Magnetic moments of VAs3O9 (Cc)

The starting structure is that of CrP3O9 (Cc), with Cr replaced by V, and P replaced by As.

VASP relaxed the atoms and the lattice in PBE+U, with PBE PAW potentials (O, V_pv, As), a 520 eV cutoff, Gaussian smearing of 0.05 eV, U = 3.25 eV on V d and 4×4×2 k-points along the computed cell's own vectors. r2SCAN was run once at that geometry, with no U, from the same starting spins. The spins are collinear and spin–orbit coupling is left out, so no moment has an orbital part. An atom's moment is the part within a sphere round it, so the atoms' moments needn't add up to the cell's. In a test, such moments on V to Ni lay typically 0.2 to 0.4 μB from measured ordered moments. In a test, a search of spin orders like the one below ended with antiparallel spins for three in four known antiferromagnets, and with parallel ones for seven in eight ferromagnets.

Computing times, on virtual CPUs of a shared Intel Xeon server
Method | k-points | Work | Runs | Total CPU time
PBE+U (VASP) | 4×4×2 | 1 cell of 26 atoms, relaxed | 6 | 3.4 h
r2SCAN (VASP) | 4×4×2 | 1 cell of 26 atoms, fixed geometry | 1 | 86 min
A total includes any relaxation, mostly from another method's geometry, and further runs for band edges, spin states, other properties or references, whose cells and meshes can differ.

The PBE+U formation energy is against the pure elements, each relaxed by the same method but with no U on V. It includes the fitted corrections of Wang et al. (2021) that the Materials Project uses: −0.687 eV for each O and −1.700 eV for each V. In a test on known compounds, such values lay typically 0.05 eV per atom from measured enthalpies, and over 0.18 in one case of ten. It doesn't show whether the crystal is stable against other compounds.

The crystal is monoclinic (Cc). Its 26-atom cell in fractional coordinates:
a, b, c = 6.982, 6.982, 10.104 Å; α, β, γ = 92.62°, 92.62°, 61.04°
O 0.6194 0.304 0.9296
O 0.304 0.6194 0.4296
O 0.3543 0.5243 0.1517
O 0.5243 0.3543 0.6517
O 0.6043 0.124 0.4055
O 0.124 0.6043 0.9055
O 0.8156 0.2586 0.2383
O 0.2586 0.8156 0.7383
O 0.9291 0.8087 0.2442
O 0.8087 0.9291 0.7442
O 0.1259 0.3674 0.3394
O 0.3674 0.1259 0.8394
O 0.0744 0.5495 0.6203
O 0.5495 0.0744 0.1203
O 0.2637 0.9286 0.2577
O 0.9286 0.2637 0.7577
O 0.1048 0.2678 0.0652
O 0.2678 0.1048 0.5652
V 0.3297 0.3381 0.5003
V 0.3381 0.3297 0.0003
As 0.0878 0.2089 0.2231
As 0.2089 0.0878 0.7231
As 0.2161 0.7014 0.2738
As 0.7014 0.2161 0.7738
As 0.7031 0.0788 0.2517
As 0.0788 0.7031 0.7517

Spin moments in μB, in the same order of atoms:
PBE+U: 0.02 −0.02 0.01 −0.01 −0.02 0.02 0.00 0.00 0.00 0.00 −0.01 0.01 −0.01 0.01 0.00 0.00 0.02 −0.02 1.87 −1.87 0.00 0.00 0.00 0.00 0.00 0.00
r2SCAN: 0.02 −0.02 0.00 0.00 −0.02 0.02 0.00 0.00 0.00 0.00 0.00 0.00 −0.01 0.01 0.00 0.00 0.02 −0.02 1.81 −1.81 0.00 0.00 0.00 0.00 0.00 0.00

Net spin moment of the 26-atom cell: PBE+U gives 0.00 μB, r2SCAN gives 0.00 μB
Formation energy: PBE+U gives −1.785 eV/atom
Volume: PBE+U gives 16.55 Å³ per atom

In PBE+U the state given has antiparallel spins that cancel, and a gap at the computed k-points. Its spins started with sizes of 3 μB on V. The crystal was first relaxed from a start with parallel spins, and one other pattern of signs was then tried at that geometry. That lay 1 meV per atom of V below the first state, so it was relaxed in its turn and is the one given. The first had parallel spins, with a net moment of 4.00 μB for this cell. So small a difference leaves the true order open. The relaxation kept the symmetry of the atoms and their starting spins. Any distortions of under 0.02 Å were then averaged out.